Computed properties of Sc8Ni6InSn (P2/m)

This crystal was built from Sc4Pd3In (R-3m) by replacing Pd by Ni, then replacing 50% of the In by Sn in an ordered pattern.

Our DFT code relaxed the cell in r2SCAN, with our DFT code's soft PAW datasets, plane waves to 500 eV, Gaussian smearing of 0.1 eV. A copy was also relaxed with the hybrid HSE06 (our DFT code) and PBEsol (our DFT code).

Computing times, on virtual CPUs of a shared AMD EPYC server
Method | k-points | One run
r2SCAN (our DFT code) | 7×4×4 | 2.7 min on 1 CPU
r2SCAN (VASP) | 7×4×4 | not given
PBEsol (our DFT code) | 7×4×4 | 96 s on 1 CPU
OFR2 (VASP) | 7×4×4 | not given
r2SCAN (our DFT code, second run) | 7×4×4 | 83 s on 4 CPUs
HSEsol+SOC (our DFT code) | 7×4×4 | 7 min on 16 CPUs
HSE06 (our DFT code) | 7×4×4 | 75 s on 8 CPUs
One run is the wall time to compute the 16-atom cell from scratch, at fixed geometry with those k-points, plus any analysis of its bands, orbitals and charges, which differs between methods.

The properties listed below are for a state with no moment on Ni. HSE06 tends to make a metal's bands too wide and its moments too large, so a GGA is often nearer to measurement. The density of states is a broadened average over interpolated bands, and can be 20% or more from the value at the Fermi level itself. The k-mesh alone can make changes of about 3% in the density of states, so its trend here is hardly resolved.

data_Sc8Ni6InSn
_symmetry_space_group_name_H-M 'P2/m'
_symmetry_Int_Tables_number 10
_cell_length_a 7.979
_cell_length_b 4.605
_cell_length_c 7.98
_cell_angle_alpha 90
_cell_angle_beta 109.58
_cell_angle_gamma 90
loop_
_atom_site_label
_atom_site_fract_x
_atom_site_fract_y
_atom_site_fract_z
Sc1 0.344 0 0.1156
Sc2 0.3439 0.5 0.6135
Sc3 0.1013 0.5 0.867
Sc4 0.1019 0 0.3673
Ni1 0 0 0
Ni2 0 0.5 0.5
Ni3 0.7335 0 0.2455
Ni4 0.2655 0.5 0.2559
Sn1 0.5 0.5 0
In1 0.5 0 0.5

Property | r2SCAN | HSE06 | PBEsol
Formation energy (eV/atom) | −0.477 | −0.498 | −0.487
Volume per atom (Å³) | 17.27 | 17.36 | 16.83
Bulk modulus (GPa) | n/a | n/a | 106
Density of states within 0.4 eV of E_F (states/eV per atom) | 0.64 | 0.48 | 0.69
Shear modulus (GPa) | n/a | n/a | 37

It has no band gap in r2SCAN, and the states at the Fermi level are mainly Sc d and Ni d. It has none in HSEsol+SOC or HSE06 either.

At 0 K, PBEsol finds it unstable, with imaginary vibration at the zone centre (down to 37i cm⁻¹).